Relaxed structures: CrTiHfN3

Biaxial strain was applied to CrTiHfN3 in the (0001) plane. Positive strain is tensile. The atoms and the rest of the lattice relaxed, so that the only stress is the imposed one.

CrTiHfN3 (P3m1), -2% biaxial strain in the (0001) plane, spin-polarized, relaxed in PBE (VASP):
{"group": "P3m1", "cell": {"a": 3.031, "c": 7.4}, "sites": [["Cr", "1a", 0, 0, 0.5101], ["Hf", "1c", "2/3", "1/3", 0.171], ["N", "1a", 0, 0, 0.9889], ["N", "1b", "1/3", "2/3", 0.351], ["N", "1c", "2/3", "1/3", 0.6573], ["Ti", "1b", "1/3", "2/3", 0.8217]]}

CrTiHfN3 (P3m1), -1% biaxial strain in the (0001) plane, spin-polarized, relaxed in PBE (VASP):
{"group": "P3m1", "cell": {"a": 3.062, "c": 7.338}, "sites": [["Cr", "1a", 0, 0, 0.5109], ["Hf", "1c", "2/3", "1/3", 0.1716], ["N", "1a", 0, 0, 0.9898], ["N", "1b", "1/3", "2/3", 0.3502], ["N", "1c", "2/3", "1/3", 0.6568], ["Ti", "1b", "1/3", "2/3", 0.8208]]}

CrTiHfN3 (P3m1), +1% biaxial strain in the (0001) plane, spin-polarized, relaxed in PBE (VASP):
{"group": "P3m1", "cell": {"a": 3.124, "c": 7.209}, "sites": [["Cr", "1a", 0, 0, 0.5126], ["Hf", "1c", "2/3", "1/3", 0.1732], ["N", "1a", 0, 0, 0.9917], ["N", "1b", "1/3", "2/3", 0.3489], ["N", "1c", "2/3", "1/3", 0.656], ["Ti", "1b", "1/3", "2/3", 0.8176]]}

CrTiHfN3 (P3m1), +2% biaxial strain in the (0001) plane, spin-polarized, relaxed in PBE (VASP):
{"group": "P3m1", "cell": {"a": 3.155, "c": 7.135}, "sites": [["Cr", "1a", 0, 0, 0.5141], ["Hf", "1c", "2/3", "1/3", 0.1745], ["N", "1a", 0, 0, 0.9929], ["N", "1b", "1/3", "2/3", 0.3482], ["N", "1c", "2/3", "1/3", 0.6556], ["Ti", "1b", "1/3", "2/3", 0.8147]]}

CrTiHfN3 (P3m1), +2% biaxial strain in the (0001) plane, other dimensions held, spin-polarized, relaxed in PBE (VASP):
{"group": "P3m1", "cell": {"a": 3.155, "c": 7.275}, "sites": [["Cr", "1a", 0, 0, 0.5138], ["Hf", "1c", "2/3", "1/3", 0.1726], ["N", "1a", 0, 0, 0.9928], ["N", "1b", "1/3", "2/3", 0.3466], ["N", "1c", "2/3", "1/3", 0.6558], ["Ti", "1b", "1/3", "2/3", 0.8184]]}
